Relaxed structures: Fe4Co3Ni

A uniaxial stress strained Fe4Co3Ni along [111]. Positive strain is tensile. The atoms and the rest of the lattice relaxed, so that the only stress is the imposed one.

Fe4Co3Ni (Im-3m), -2% uniaxial strain along [111], spin-polarized, relaxed in PBE (VASP):
{"group": "R-3m", "cell": {"a": 8.076, "c": 4.824}, "sites": [["Co", "9e", 0, 0.5, 0], ["Fe", "3b", 0, 0, 0.5], ["Fe", "9d", 0, 0.5, 0.5], ["Ni", "3a", 0, 0, 0]]}

Fe4Co3Ni (Im-3m), -1% uniaxial strain along [111], spin-polarized, relaxed in PBE (VASP):
{"group": "R-3m", "cell": {"a": 8.057, "c": 4.873}, "sites": [["Co", "9d", 0, 0.5, 0.5], ["Fe", "3a", 0, 0, 0], ["Fe", "9e", 0, 0.5, 0], ["Ni", "3b", 0, 0, 0.5]]}

Fe4Co3Ni (Im-3m), +1% uniaxial strain along [111], spin-polarized, relaxed in PBE (VASP):
{"group": "R-3m", "cell": {"a": 8.019, "c": 4.971}, "sites": [["Co", "9d", 0, 0.5, 0.5], ["Fe", "3a", 0, 0, 0], ["Fe", "9e", 0, 0.5, 0], ["Ni", "3b", 0, 0, 0.5]]}

Fe4Co3Ni (Im-3m), +2% uniaxial strain along [111], spin-polarized, relaxed in PBE (VASP):
{"group": "R-3m", "cell": {"a": 8.001, "c": 5.021}, "sites": [["Co", "9d", 0, 0.5, 0.5], ["Fe", "3a", 0, 0, 0], ["Fe", "9e", 0, 0.5, 0], ["Ni", "3b", 0, 0, 0.5]]}

Fe4Co3Ni (Im-3m), +2% uniaxial strain along [111], other dimensions held, spin-polarized, relaxed in PBE (VASP):
{"group": "R-3m", "cell": {"a": 8.038, "c": 5.021}, "sites": [["Co", "9d", 0, 0.5, 0.5], ["Fe", "3a", 0, 0, 0], ["Fe", "9e", 0, 0.5, 0], ["Ni", "3b", 0, 0, 0.5]]}
